Relaxed structures: Ge4Si3

In Ge4Si3, one Ge atom in 24 (site 6 of 8) was replaced by C, Al or In. All runs used one cell of 42 atoms, in which the atoms and the lattice relaxed.

C substituting for Ge (site 6 of 8) in Ge4Si3 (Cm), 1 in 24, relaxed in r2SCAN:
42
Lattice="-3.5654 0 8.8287 8.4868 5.8575 0.0076 -8.4868 5.8575 -0.0076" pbc="T T T"
Ge -8.427 5.862 0.017
Ge 0.06 7.806 0.025
Si -4.001 5.817 0.916
Si 4.486 7.85 0.923
Si 4.442 3.905 0.956
Si 3.148 5.862 1.181
Si -5.339 7.805 1.174
Si -5.309 3.905 1.325
Ge -0.979 3.905 2.13
Ge 7.531 5.879 2.258
Ge -0.956 7.788 2.251
Si -2.276 9.763 2.498
Si -2.324 1.977 2.555
Si -2.324 5.833 2.555
Ge 2.23 5.879 3.409
Ge -6.257 7.789 3.402
Ge -6.229 3.905 3.566
Si 0.889 3.905 3.66
Si -7.603 5.846 3.763
Si 0.884 7.821 3.77
Ge -3.166 9.763 4.711
Ge -3.211 1.99 4.797
Ge -3.211 5.82 4.797
Si 3.997 5.854 5.023
Si -4.489 7.813 5.015
Si -4.597 3.905 5.395
Ge 0.028 3.905 5.903
Ge -8.389 5.805 5.997
Ge 0.098 7.862 6.004
Ge -1.299 1.921 6.323
Ge -1.299 5.889 6.323
Ge -1.353 9.763 6.35
C -5.306 3.905 7.224
Ge 3.172 5.912 7.244
Ge -5.315 7.755 7.236
Ge 1.792 3.905 7.58
Ge -6.49 5.603 7.561
Ge 1.996 8.065 7.568
Si -2.237 1.989 8.501
Si -2.237 5.821 8.501
Ge -3.738 3.905 8.615
Si -2.162 9.763 8.609

C substituting for Ge (site 6 of 8) in Ge4Si3 (Cm), 1 in 24, relaxed in PBEsol:
42
Lattice="-3.5592 0 8.8138 8.4742 5.8529 0.0086 -8.4742 5.8529 -0.0086" pbc="T T T"
Ge -8.409 5.86 0.021
Ge 0.065 7.797 0.029
Si -3.993 5.816 0.906
Si 4.481 7.841 0.914
Si 4.431 3.902 0.958
Si 3.143 5.86 1.173
Si -5.331 7.797 1.164
Si -5.289 3.902 1.326
Ge -0.987 3.902 2.121
Ge 7.513 5.879 2.259
Ge -0.961 7.777 2.251
Si -2.273 9.755 2.492
Si -2.331 1.978 2.555
Si -2.331 5.826 2.555
Ge 2.225 5.877 3.396
Ge -6.249 7.779 3.388
Ge -6.216 3.902 3.562
Si 0.888 3.902 3.637
Si -7.593 5.839 3.754
Si 0.881 7.817 3.762
Ge -3.161 9.755 4.704
Ge -3.21 1.989 4.797
Ge -3.21 5.815 4.797
Si 3.987 5.848 5.012
Si -4.488 7.808 5.004
Si -4.593 3.902 5.394
Ge 0.031 3.902 5.879
Ge -8.367 5.796 5.99
Ge 0.107 7.86 5.999
Ge -1.289 1.917 6.312
Ge -1.289 5.887 6.312
Ge -1.353 9.755 6.348
C -5.293 3.902 7.214
Ge 3.17 5.908 7.234
Ge -5.304 7.749 7.226
Ge -6.467 5.587 7.548
Ge 1.785 3.902 7.568
Ge 2.008 8.07 7.557
Si -2.234 1.994 8.486
Si -2.234 5.81 8.486
Ge -3.74 3.902 8.597
Si -2.153 9.755 8.61

Al substituting for Ge (site 6 of 8) in Ge4Si3 (Cm), 1 in 24, relaxed in r2SCAN:
42
Lattice="-3.6224 0 8.9402 8.5935 5.901 -0.0039 -8.5935 5.901 0.0039" pbc="T T T"
Ge 0.075 3.934 0.018
Ge -8.518 5.905 0.01
Ge 0.076 7.864 0.006
Si 4.513 3.934 0.996
Si -4.084 5.91 0.992
Si 4.509 7.859 0.988
Si -5.395 3.934 1.25
Si 3.205 5.904 1.283
Si -5.389 7.865 1.287
Ge 7.658 5.9 2.243
Ge -0.935 7.869 2.247
Ge -0.921 3.934 2.259
Si -2.283 1.967 2.528
Si -2.283 5.901 2.528
Si -2.291 9.835 2.542
Ge -6.356 3.934 3.463
Ge 2.228 5.897 3.494
Ge -6.366 7.872 3.498
Si 0.883 3.934 3.837
Si -7.705 5.898 3.819
Si 0.888 7.871 3.815
Ge -3.218 1.978 4.739
Ge -3.218 5.89 4.739
Ge -3.224 9.835 4.763
Si -4.565 3.934 5.052
Si 4.033 5.91 5.086
Si -4.56 7.859 5.09
Ge 0.011 3.934 6.062
Ge -8.58 5.918 6.055
Ge 0.013 7.851 6.051
Ge -1.407 1.972 6.4
Ge -1.407 5.896 6.4
Ge -1.381 9.835 6.383
Al -5.375 3.934 7.328
Ge 3.193 5.914 7.334
Ge -5.4 7.855 7.337
Ge 1.816 3.934 7.712
Ge -6.799 5.89 7.717
Ge 1.794 7.879 7.713
Si -2.201 9.835 8.634
Si -2.193 1.98 8.673
Si -2.193 5.888 8.673

Al substituting for Ge (site 6 of 8) in Ge4Si3 (Cm), 1 in 24, relaxed in PBEsol:
42
Lattice="-3.6186 0 8.928 8.5847 5.8968 -0.0039 -8.5847 5.8968 0.0039" pbc="T T T"
Ge 0.081 3.931 0.02
Ge -8.503 5.9 0.01
Ge 0.082 7.859 0.006
Si 4.508 3.931 0.996
Si -4.081 5.906 0.994
Si 4.504 7.854 0.99
Si -5.385 3.931 1.247
Si 3.206 5.9 1.283
Si -5.378 7.859 1.287
Ge 7.647 5.895 2.239
Ge -0.938 7.864 2.243
Ge -0.922 3.931 2.257
Si -2.281 1.966 2.523
Si -2.281 5.897 2.523
Si -2.291 9.828 2.538
Ge -6.355 3.931 3.452
Ge 2.221 5.893 3.487
Ge -6.364 7.866 3.491
Si 0.88 3.931 3.832
Si -7.7 5.894 3.812
Si 0.885 7.865 3.808
Ge -3.219 1.977 4.73
Ge -3.219 5.885 4.73
Ge -3.227 9.828 4.755
Si -4.567 3.931 5.04
Si 4.025 5.906 5.077
Si -4.56 7.853 5.081
Ge -8.57 5.915 6.047
Ge 0.014 7.844 6.043
Ge 0.012 3.931 6.056
Ge -1.41 1.971 6.391
Ge -1.41 5.892 6.391
Ge -1.38 9.828 6.37
Al -5.364 3.931 7.317
Ge 3.192 5.912 7.325
Ge -5.392 7.847 7.329
Ge 1.818 3.931 7.705
Ge -6.79 5.882 7.71
Ge 1.794 7.877 7.706
Si -2.193 9.828 8.621
Si -2.185 1.978 8.665
Si -2.185 5.885 8.665

Al substituting for Ge (site 6 of 8) in Ge4Si3 (Cm), 1 in 24, relaxed in r2SCAN+rVV10:
42
Lattice="-3.6132 0 8.9172 8.5717 5.886 -0.0039 -8.5717 5.886 0.0039" pbc="T T T"
Ge 0.074 3.924 0.019
Ge -8.497 5.89 0.009
Ge 0.075 7.844 0.005
Si 4.502 3.924 0.993
Si -4.074 5.895 0.989
Si 4.498 7.839 0.985
Si -5.381 3.924 1.246
Si 3.197 5.889 1.28
Si -5.375 7.845 1.284
Ge 7.639 5.885 2.237
Ge -0.932 7.849 2.241
Ge -0.918 3.924 2.254
Si -2.275 1.962 2.521
Si -2.275 5.886 2.521
Si -2.284 9.81 2.536
Ge -6.341 3.924 3.453
Ge 2.222 5.882 3.486
Ge -6.35 7.852 3.49
Si 0.881 3.924 3.828
Si -7.686 5.883 3.809
Si 0.886 7.851 3.806
Ge -3.209 1.973 4.726
Ge -3.209 5.875 4.726
Ge -3.216 9.81 4.751
Si -4.554 3.924 5.038
Si 4.023 5.895 5.073
Si -4.549 7.839 5.077
Ge 0.011 3.924 6.047
Ge -8.559 5.904 6.039
Ge 0.012 7.83 6.035
Ge -1.404 1.967 6.383
Ge -1.404 5.881 6.383
Ge -1.377 9.81 6.365
Al -5.362 3.924 7.309
Ge 3.185 5.9 7.315
Ge -5.387 7.835 7.319
Ge 1.812 3.924 7.692
Ge -6.783 5.875 7.696
Ge 1.789 7.859 7.693
Si -2.196 9.81 8.611
Si -2.188 1.974 8.65
Si -2.188 5.874 8.65

In substituting for Ge (site 6 of 8) in Ge4Si3 (Cm), 1 in 24, relaxed in r2SCAN:
42
Lattice="-3.6328 0 8.9661 8.6174 5.9164 -0.0043 -8.6174 5.9164 0.0043" pbc="T T T"
Ge -8.536 5.919 0.008
Ge 0.081 7.886 0.004
Ge 0.153 3.944 0.096
Si 4.529 3.944 1.005
Si -4.101 5.93 1.014
Si 4.516 7.875 1.01
Si -5.416 3.944 1.236
Si 3.219 5.919 1.305
Si -5.399 7.886 1.309
Ge 7.686 5.91 2.243
Ge -0.931 7.895 2.247
Ge -0.912 3.944 2.296
Si -2.272 1.965 2.524
Si -2.272 5.923 2.524
Si -2.295 9.861 2.551
Ge -6.389 3.944 3.445
Ge 2.227 5.908 3.513
Ge -6.39 7.898 3.517
Si -7.727 5.918 3.829
Si 0.89 7.887 3.825
Si 0.886 3.944 3.877
Ge -3.22 1.974 4.731
Ge -3.22 5.914 4.731
Ge -3.238 9.861 4.774
Si -4.549 3.944 4.962
Si 4.043 5.927 5.097
Si -4.574 7.878 5.102
Ge 0.009 3.944 6.098
Ge -8.632 5.945 6.06
Ge -0.014 7.86 6.056
Ge -1.425 1.989 6.415
Ge -1.425 5.9 6.415
Ge -1.388 9.861 6.393
In -5.379 3.944 7.339
Ge 3.206 5.921 7.354
Ge -5.412 7.884 7.359
Ge 1.826 3.944 7.743
Ge 1.732 7.819 7.747
Ge -6.885 5.986 7.751
Si -2.209 9.861 8.644
Si -2.18 1.972 8.708
Si -2.18 5.916 8.708

In substituting for Ge (site 6 of 8) in Ge4Si3 (Cm), 1 in 24, relaxed in PBEsol:
42
Lattice="-3.6285 0 8.9523 8.6072 5.9115 -0.0043 -8.6072 5.9115 0.0043" pbc="T T T"
Ge -8.52 5.914 0.009
Ge 0.087 7.879 0.004
Ge 0.158 3.941 0.097
Si 4.524 3.941 1.006
Si -4.097 5.924 1.018
Si 4.51 7.87 1.014
Si -5.407 3.941 1.233
Si 3.22 5.914 1.304
Si -5.387 7.879 1.309
Ge 7.674 5.903 2.238
Ge -0.933 7.89 2.242
Ge -0.913 3.941 2.294
Si -2.269 1.964 2.519
Si -2.269 5.918 2.519
Si -2.294 9.852 2.547
Ge -6.387 3.941 3.434
Ge 2.22 5.902 3.505
Ge -6.387 7.892 3.509
Si -7.72 5.913 3.821
Si 0.887 7.881 3.817
Si 0.883 3.941 3.874
Ge -3.221 1.973 4.721
Ge -3.221 5.909 4.721
Ge -3.241 9.852 4.765
Si -4.551 3.941 4.952
Si 4.034 5.923 5.087
Si -4.573 7.87 5.092
Ge -0.014 7.852 6.046
Ge 0.011 3.941 6.094
Ge -8.621 5.941 6.05
Ge -1.427 1.988 6.405
Ge -1.427 5.894 6.405
Ge -1.387 9.852 6.378
In -5.367 3.941 7.328
Ge 3.205 5.919 7.344
Ge -5.402 7.875 7.349
Ge 1.829 3.941 7.735
Ge -6.875 5.975 7.743
Ge 1.733 7.819 7.738
Si -2.201 9.852 8.629
Si -2.171 1.97 8.697
Si -2.171 5.912 8.697

In substituting for Ge (site 6 of 8) in Ge4Si3 (Cm), 1 in 24, relaxed in r2SCAN+rVV10:
42
Lattice="-3.6232 0 8.942 8.5946 5.901 -0.0043 -8.5946 5.901 0.0043" pbc="T T T"
Ge -8.515 5.904 0.008
Ge 0.08 7.865 0.003
Ge 0.153 3.934 0.096
Si 4.518 3.934 1.002
Si -4.09 5.914 1.012
Si 4.505 7.855 1.008
Si -5.403 3.934 1.232
Si 3.21 5.904 1.302
Si -5.384 7.865 1.306
Ge 7.667 5.894 2.236
Ge -0.928 7.875 2.24
Ge -0.909 3.934 2.291
Si -2.264 1.96 2.517
Si -2.264 5.908 2.517
Si -2.288 9.835 2.544
Ge -6.373 3.934 3.435
Ge 2.221 5.892 3.504
Ge -6.374 7.877 3.508
Si -7.707 5.902 3.819
Si 0.888 7.867 3.815
Si 0.884 3.934 3.869
Ge -3.211 1.969 4.718
Ge -3.211 5.899 4.718
Ge -3.23 9.835 4.761
Si -4.537 3.934 4.948
Si 4.033 5.912 5.084
Si -4.562 7.857 5.088
Ge -8.61 5.93 6.044
Ge -0.015 7.839 6.039
Ge 0.009 3.934 6.084
Ge -1.422 1.984 6.398
Ge -1.422 5.884 6.398
Ge -1.384 9.835 6.374
In -5.365 3.934 7.32
Ge 3.197 5.906 7.335
Ge -5.397 7.863 7.339
Ge 1.822 3.934 7.722
Ge -6.868 5.97 7.73
Ge 1.727 7.799 7.726
Si -2.204 9.835 8.618
Si -2.174 1.967 8.684
Si -2.174 5.901 8.684
